Relaxed structures: Hf4Zr4CN

In Hf4Zr4CN, every Hf atom was replaced by Ti, Sn or Pt. Each began in the structure of Hf4Zr4CN, and the atoms and the lattice relaxed within its symmetry.

Hf4Zr4CN (C2/m), relaxed in PBEsol:
{"group": "C2/m", "cell": {"a": 21.443, "b": 3.194, "c": 5.52, "beta": 104.9}, "sites": [["C", "2a", 0, 0, 0], ["Hf", "4i", 0.0617, 0, 0.7278], ["Hf", "4i", 0.0625, 0.5, 0.2291], ["N", "2d", 0, 0.5, 0.5], ["Zr", "4i", 0.1881, 0.5, 0.0162], ["Zr", "4i", 0.1885, 0, 0.5184]]}

Hf4Zr4CN (C2/m), relaxed in r2SCAN:
{"group": "C2/m", "cell": {"a": 21.628, "b": 3.235, "c": 5.579, "beta": 104.84}, "sites": [["C", "2a", 0, 0, 0], ["Hf", "4i", 0.0614, 0, 0.3946], ["Hf", "4i", 0.0621, 0.5, 0.8952], ["N", "2d", 0, 0.5, 0.5], ["Zr", "4i", 0.1878, 0.5, 0.3592], ["Zr", "4i", 0.1882, 0, 0.8577]]}

Sn4Zr4CN (C2/m), unstable to distortion according to a learned potential, relaxed in r2SCAN:
{"group": "C2/m", "cell": {"a": 21.548, "b": 3.292, "c": 5.659, "beta": 104.9}, "sites": [["C", "2a", 0, 0, 0], ["N", "2d", 0, 0.5, 0.5], ["Sn", "4i", 0.0686, 0.5, 0.2334], ["Sn", "4i", 0.0705, 0, 0.7403], ["Zr", "4i", 0.1893, 0, 0.5184], ["Zr", "4i", 0.1908, 0.5, 0.0253]]}

Pt4Zr4CN (C2/m), held on the lattice of Hf4Zr4CN, relaxed in PBEsol:
{"group": "C2/m", "cell": {"a": 21.442, "b": 3.194, "c": 5.519, "beta": 104.89}, "sites": [["C", "2a", 0, 0, 0], ["N", "2d", 0, 0.5, 0.5], ["Pt", "4i", 0.0438, 0.5, 0.2583], ["Pt", "4i", 0.0974, 0, 0.9604], ["Zr", "4i", 0.1481, 0, 0.5746], ["Zr", "4i", 0.2019, 0.5, 0.1319]]}

Pt4Zr4CN (C2/m), held on the lattice of Hf4Zr4CN, relaxed in r2SCAN:
{"group": "C2/m", "cell": {"a": 21.634, "b": 3.235, "c": 5.579, "beta": 104.83}, "sites": [["C", "2a", 0, 0, 0], ["N", "2d", 0, 0.5, 0.5], ["Pt", "4i", 0.0423, 0.5, 0.8264], ["Pt", "4i", 0.0986, 0, 0.2247], ["Zr", "4i", 0.1453, 0, 0.7072], ["Zr", "4i", 0.2021, 0.5, 0.2668]]}
